Relaxed structures: Sr2AuAs

The crystal structure of Sr2AuAs was changed from Fm-3m to R-3m or R3m. The composition was held, and the atoms and the lattice relaxed within each structure's symmetry.

Sr2AuAs (Fm-3m), relaxed in PBEsol+D3(BJ) (GPAW):
{"group": "Fm-3m", "cell": {"a": 7.391}, "sites": [["As", "4b", 0, 0, 0.5], ["Au", "4a", 0, 0, 0], ["Sr", "8c", 0.25, 0.25, 0.25]]}

Sr2AuAs (R3m), relaxed in PBEsol+D3(BJ) (GPAW):
{"group": "R3m", "cell": {"a": 4.411, "c": 21.524}, "sites": [["As", "3a", 0, 0, 0.4059], ["Au", "3a", 0, 0, 0.5695], ["Sr", "3a", 0, 0, 0.8118], ["Sr", "3a", 0, 0, 0.9978]]}

Sr2AuAs (R3m), relaxed in r2SCAN+D3(BJ) (GPAW):
{"group": "R3m", "cell": {"a": 4.498, "c": 22.261}, "sites": [["As", "3a", 0, 0, 0.4054], ["Au", "3a", 0, 0, 0.5704], ["Sr", "3a", 0, 0, 0.8098], ["Sr", "3a", 0, 0, 0.9994]]}
